Relaxed structures: Al4N3P

One point defect at a time was put into Al4N3P: N vacancy (site 1 of 3); Al vacancy (site 3 of 4); P-on-Al antisite (site 4 of 4). The perfect cell has 32 atoms. Its lattice was held, and the atoms relaxed.

Al4N3P (P3m1), relaxed in r2SCAN (VASP):
{"group": "P3m1", "cell": {"a": 3.269, "c": 10.755}, "sites": [["Al", "1a", 0, 0, 0.2854], ["Al", "1a", 0, 0, 0.7361], ["Al", "1c", "2/3", "1/3", 0.5107], ["Al", "1c", "2/3", "1/3", 0.9618], ["N", "1a", 0, 0, 0.5601], ["N", "1c", "2/3", "1/3", 0.3345], ["N", "1c", "2/3", "1/3", 0.785], ["P", "1a", 0, 0, 0.0663]]}

A neutral N vacancy (site 1 of 3) in Al4N3P (P3m1), 32-atom cell, relaxed in r2SCAN (VASP):
{"group": "P3m1", "cell": {"a": 6.538, "c": 10.755}, "sites": [["Al", "1a", 0, 0, 0.284], ["Al", "1a", 0, 0, 0.7127], ["Al", "1b", "1/3", "2/3", 0.0376], ["Al", "1b", "1/3", "2/3", 0.4883], ["Al", "3d", 0.0005, 0.5002, 0.2646], ["Al", "3d", 0.001, 0.5005, 0.7119], ["Al", "3d", 0.3312, 0.1656, 0.0407], ["Al", "3d", 0.3367, 0.1684, 0.4858], ["N", "1b", "1/3", "2/3", 0.2141], ["N", "1b", "1/3", "2/3", 0.6648], ["N", "3d", 0.0013, 0.5007, 0.4398], ["N", "3d", 0.3319, 0.1659, 0.6633], ["N", "3d", 0.3334, 0.1667, 0.2167], ["P", "1a", 0, 0, 0.9319], ["P", "3d", 0.5011, 0.0022, 0.9327]]}

A neutral N vacancy (site 1 of 3) in Al4N3P (P3m1), 32-atom cell, relaxed in PBEsol (VASP):
{"group": "P3m1", "cell": {"a": 6.53, "c": 10.811}, "sites": [["Al", "1a", 0, 0, 0.2825], ["Al", "1a", 0, 0, 0.7119], ["Al", "1b", "1/3", "2/3", 0.039], ["Al", "1b", "1/3", "2/3", 0.4883], ["Al", "3d", 0.0006, 0.5003, 0.2651], ["Al", "3d", 0.0006, 0.5003, 0.7107], ["Al", "3d", 0.3323, 0.1662, 0.0419], ["Al", "3d", 0.3344, 0.1672, 0.4858], ["N", "1b", "1/3", "2/3", 0.215], ["N", "1b", "1/3", "2/3", 0.6645], ["N", "3d", 0.0013, 0.5006, 0.4403], ["N", "3d", 0.3318, 0.1659, 0.6631], ["N", "3d", 0.3329, 0.1664, 0.2177], ["P", "1a", 0, 0, 0.9313], ["P", "3d", 0.501, 0.002, 0.9311]]}

A neutral Al vacancy (site 3 of 4) in Al4N3P (P3m1), 32-atom cell, relaxed in r2SCAN (VASP):
{"group": "P3m1", "cell": {"a": 6.538, "c": 10.755}, "sites": [["Al", "1a", 0, 0, 0.2709], ["Al", "1b", "1/3", "2/3", 0.0439], ["Al", "1b", "1/3", "2/3", 0.4898], ["Al", "3d", 0.3121, 0.1561, 0.0424], ["Al", "3d", 0.3304, 0.1652, 0.4967], ["Al", "3d", 0.5003, 0.0007, 0.2681], ["Al", "3d", 0.5014, 0.0027, 0.7054], ["N", "1a", 0, 0, 0.4422], ["N", "1b", "1/3", "2/3", 0.2154], ["N", "1b", "1/3", "2/3", 0.666], ["N", "3d", 0.0024, 0.5012, 0.44], ["N", "3d", 0.3317, 0.1659, 0.2152], ["N", "3d", 0.3649, 0.1825, 0.6654], ["P", "1a", 0, 0, 0.9029], ["P", "3d", 0.5021, 0.0042, 0.932]]}

A neutral Al vacancy (site 3 of 4) in Al4N3P (P3m1), 32-atom cell, relaxed in PBEsol (VASP):
{"group": "P3m1", "cell": {"a": 6.53, "c": 10.811}, "sites": [["Al", "1a", 0, 0, 0.2718], ["Al", "1b", "1/3", "2/3", 0.0451], ["Al", "1b", "1/3", "2/3", 0.4899], ["Al", "3d", 0.3061, 0.1531, 0.0421], ["Al", "3d", 0.3298, 0.1649, 0.4981], ["Al", "3d", 0.5006, 0.0012, 0.2683], ["Al", "3d", 0.5015, 0.0029, 0.7048], ["N", "1a", 0, 0, 0.4428], ["N", "1b", "1/3", "2/3", 0.2166], ["N", "1b", "1/3", "2/3", 0.6661], ["N", "3d", 0.0016, 0.5008, 0.4407], ["N", "3d", 0.3311, 0.1655, 0.2152], ["N", "3d", 0.3602, 0.1801, 0.6672], ["P", "1a", 0, 0, 0.8918], ["P", "3d", 0.5028, 0.0056, 0.9312]]}

A neutral P-on-Al antisite (site 4 of 4) in Al4N3P (P3m1), 32-atom cell, relaxed in r2SCAN (VASP):
{"group": "P3m1", "cell": {"a": 6.538, "c": 10.755}, "sites": [["Al", "1a", 0, 0, 0.4683], ["Al", "1c", "2/3", "1/3", 0.2634], ["Al", "1c", "2/3", "1/3", 0.7175], ["Al", "3d", 0.0055, 0.5028, 0.0417], ["Al", "3d", 0.1657, 0.3315, 0.6979], ["Al", "3d", 0.1658, 0.3316, 0.2739], ["Al", "3d", 0.5007, 0.0014, 0.4914], ["N", "1a", 0, 0, 0.2755], ["N", "1a", 0, 0, 0.657], ["N", "1c", "2/3", "1/3", 0.4383], ["N", "3d", 0.0037, 0.5018, 0.2166], ["N", "3d", 0.1741, 0.3482, 0.4501], ["N", "3d", 0.5032, 0.0064, 0.6659], ["P", "1a", 0, 0, 0.0008], ["P", "1c", "2/3", "1/3", 0.9424], ["P", "3d", 0.1692, 0.3385, 0.9214]]}

A neutral P-on-Al antisite (site 4 of 4) in Al4N3P (P3m1), 32-atom cell, relaxed in PBEsol (VASP):
{"group": "P3m1", "cell": {"a": 6.53, "c": 10.811}, "sites": [["Al", "1a", 0, 0, 0.263], ["Al", "1a", 0, 0, 0.7185], ["Al", "1b", "1/3", "2/3", 0.4686], ["Al", "3d", 0.0013, 0.5006, 0.2739], ["Al", "3d", 0.0018, 0.5009, 0.6972], ["Al", "3d", 0.3311, 0.1655, 0.4912], ["Al", "3d", 0.3412, 0.1706, 0.0428], ["N", "1a", 0, 0, 0.4379], ["N", "1b", "1/3", "2/3", 0.2749], ["N", "1b", "1/3", "2/3", 0.6566], ["N", "3d", 0.3265, 0.1633, 0.6658], ["N", "3d", 0.3375, 0.1687, 0.2175], ["N", "3d", 0.5071, 0.0142, 0.4503], ["P", "1a", 0, 0, 0.9435], ["P", "1b", "1/3", "2/3", 0.0017], ["P", "3d", 0.5032, 0.0064, 0.9197]]}
